Relaxed structures: PdCo2Si6

In PdCo2Si6, one Pd atom in 4 was replaced by Cu or Mo. All runs used one cell of 36 atoms, in which the atoms and the lattice relaxed.

PdCo2Si6 (P-3m1), relaxed in r2SCAN:
{"group": "P-3m1", "cell": {"a": 3.78, "c": 9.832}, "sites": [["Co", "2d", "1/3", "2/3", 0.3404], ["Pd", "1a", 0, 0, 0], ["Si", "2c", 0, 0, 0.2658], ["Si", "2d", "1/3", "2/3", 0.1139], ["Si", "2d", "1/3", "2/3", 0.5748]]}

PdCo2Si6 (P-3m1), relaxed in PBEsol:
{"group": "P-3m1", "cell": {"a": 3.781, "c": 9.806}, "sites": [["Co", "2d", "1/3", "2/3", 0.6599], ["Pd", "1a", 0, 0, 0], ["Si", "2c", 0, 0, 0.2658], ["Si", "2d", "1/3", "2/3", 0.4248], ["Si", "2d", "1/3", "2/3", 0.8878]]}

Cu substituting for Pd in PdCo2Si6 (P-3m1), 1 in 4, relaxed in r2SCAN:
{"group": "P-3m1", "cell": {"a": 7.647, "c": 9.484}, "sites": [["Co", "2d", "1/3", "2/3", 0.6568], ["Co", "6i", 0.1656, 0.3311, 0.3357], ["Cu", "1a", 0, 0, 0], ["Pd", "3e", 0, 0.5, 0], ["Si", "2c", 0, 0, 0.2642], ["Si", "2d", "1/3", "2/3", 0.4155], ["Si", "2d", "1/3", "2/3", 0.8921], ["Si", "6i", 0.0011, 0.5006, 0.7314], ["Si", "6i", 0.1621, 0.3241, 0.0996], ["Si", "6i", 0.1662, 0.3324, 0.579]]}

Cu substituting for Pd in PdCo2Si6 (P-3m1), 1 in 4, relaxed in PBEsol:
{"group": "P-3m1", "cell": {"a": 7.651, "c": 9.478}, "sites": [["Co", "2d", "1/3", "2/3", 0.657], ["Co", "6i", 0.1656, 0.3312, 0.3358], ["Cu", "1a", 0, 0, 0], ["Pd", "3e", 0, 0.5, 0], ["Si", "2c", 0, 0, 0.2644], ["Si", "2d", "1/3", "2/3", 0.4155], ["Si", "2d", "1/3", "2/3", 0.8931], ["Si", "6i", 0.0011, 0.5006, 0.7315], ["Si", "6i", 0.1622, 0.3244, 0.0991], ["Si", "6i", 0.1663, 0.3325, 0.5792]]}

Mo substituting for Pd in PdCo2Si6 (P-3m1), 1 in 4, relaxed in r2SCAN:
{"group": "P321", "cell": {"a": 7.494, "c": 10.058}, "sites": [["Co", "2d", "1/3", "2/3", 0.6617], ["Co", "6g", 0.1636, 0.8275, 0.3445], ["Mo", "1a", 0, 0, 0], ["Pd", "3e", 0, 0.4598, 0], ["Si", "2c", 0, 0, 0.2656], ["Si", "2d", "1/3", "2/3", 0.4318], ["Si", "2d", "1/3", "2/3", 0.8822], ["Si", "6g", 0.0008, 0.4924, 0.2662], ["Si", "6g", 0.137, 0.8075, 0.1238], ["Si", "6g", 0.1651, 0.333, 0.5734]]}

Mo substituting for Pd in PdCo2Si6 (P-3m1), 1 in 4, relaxed in PBEsol:
{"group": "P321", "cell": {"a": 7.502, "c": 9.978}, "sites": [["Co", "2d", "1/3", "2/3", 0.6628], ["Co", "6g", 0.1625, 0.8261, 0.344], ["Mo", "1a", 0, 0, 0], ["Pd", "3e", 0, 0.4548, 0], ["Si", "2c", 0, 0, 0.2655], ["Si", "2d", "1/3", "2/3", 0.4308], ["Si", "2d", "1/3", "2/3", 0.8866], ["Si", "6g", 0.0007, 0.4906, 0.2659], ["Si", "6g", 0.1325, 0.8017, 0.1204], ["Si", "6g", 0.1646, 0.3329, 0.5748]]}
